Crystal record: La2Pt4InCd3 (P-4m2)

This crystal was modelled from La2Pt4InSn3 (P-4m2) by replacing Sn by Cd.

r2SCAN: meta-GGA DFT (VASP), gave the structure
PBEsol: plane-wave DFT (VASP), relaxed for itself
PET-MAD-S 1.6: machine-learned potential, relaxed for itself

Computing times, on virtual CPUs of a shared Intel Xeon server
Method | k-points | One run
r2SCAN (VASP) | 7×7×3 | 4.7 min on 2 CPUs
PBEsol (VASP) | 7×7×3 | 4 min on 1 CPU
TASK (VASP) | 7×7×3 | 14 min on 1 CPU
PET-MAD-S 1.6 | n/a | under 1 s on 1 CPU
One run is the wall time to compute the 10-atom cell from scratch, at fixed geometry with those k-points, plus any analysis of its bands, orbitals and charges, which differs between methods.

The cell's proportions changed by 24% as it relaxed. In a related crystal, the density of states at E_F still moved on a denser k-mesh. Optical values are for the mean permittivity over polarisations, from direct transitions, broadened by 0.1 eV or more, and lack excitons, local fields and phonons. They have a k-mesh of their own (10×10×4), which can leave them a few per cent off. Free electrons have Gaussian fillings of 0.2 eV here, and an assumed damping of 0.1 eV. In tests on known metals, the reflectance of orange or red light was typically 5 points off, but up to 30 in coloured ones such as copper and gold. In tests on known crystals, the index and extinction at 193 nm were typically 0.1 off, and at times 0.6. The density of states is a broadened average over interpolated bands, and can be 20% or more from the value at the Fermi level itself.

The crystal is tetragonal (P-4m2). Its primitive cell in POSCAR format:
La2Pt4InCd3
1.0
4.3091 0 0
0 4.3091 0
0 0 12.0255
In Cd La Pt
1 3 2 4
Direct
0.5 0.5 0.5
0 0 0.5
0 0.5 0.8674
0.5 0 0.1326
0 0.5 0.2498
0.5 0 0.7502
0 0 0
0.5 0.5 0
0 0.5 0.6469
0.5 0 0.3531

Property | r2SCAN | PBEsol | PET-MAD-S 1.6
Formation energy (eV/atom) | −0.677 | −0.550 | −0.685
Volume per atom (Å³) | 22.33 | 21.61 | 22.00
Reflectance at 589 nm (%) | 56.5 | 56.5 | n/a
Refractive index at 589 nm | 1.80 | 1.94 | n/a
Extinction coefficient at 193 nm | 1.52 | 1.66 | n/a
Density of states at E_F (states/eV per atom) | 0.51 | 0.55 | n/a

It has no band gap in r2SCAN.

At 0 K, PET-MAD-S 1.6 finds a vibration that is very soft or unstable.